Relaxed structures: LiTl2InF6

In LiTl2InF6, one In atom in 4 was replaced by Ge or Sn. All runs used one cell of 40 atoms, in which the atoms and the lattice relaxed.

LiTl2InF6 (Fm-3m), relaxed in PBE (VASP):
{"group": "Fm-3m", "cell": {"a": 8.56}, "sites": [["F", "24e", 0, 0, 0.2479], ["In", "4a", 0, 0, 0], ["Li", "4b", 0, 0, 0.5], ["Tl", "8c", 0.25, 0.25, 0.25]]}

Ge substituting for In in LiTl2InF6 (Fm-3m), 1 in 4, relaxed in PBE (VASP):
{"group": "Pm-3m", "cell": {"a": 8.564}, "sites": [["F", "6e", 0, 0, 0.2155], ["F", "6f", 0.2506, 0.5, 0.5], ["F", "12h", 0, 0.2472, 0.5], ["Ge", "1a", 0, 0, 0], ["In", "3c", 0, 0.5, 0.5], ["Li", "1b", 0.5, 0.5, 0.5], ["Li", "3d", 0, 0, 0.5], ["Tl", "8g", 0.2555, 0.2555, 0.2555]]}

Sn substituting for In in LiTl2InF6 (Fm-3m), 1 in 4, spin-polarized, relaxed in PBE (VASP):
{"group": "Pm-3m", "cell": {"a": 8.587}, "sites": [["F", "6e", 0, 0, 0.254], ["F", "6f", 0.2478, 0.5, 0.5], ["F", "12h", 0, 0.2532, 0.5], ["In", "3c", 0, 0.5, 0.5], ["Li", "1b", 0.5, 0.5, 0.5], ["Li", "3d", 0, 0, 0.5], ["Sn", "1a", 0, 0, 0], ["Tl", "8g", 0.2515, 0.2515, 0.2515]]}
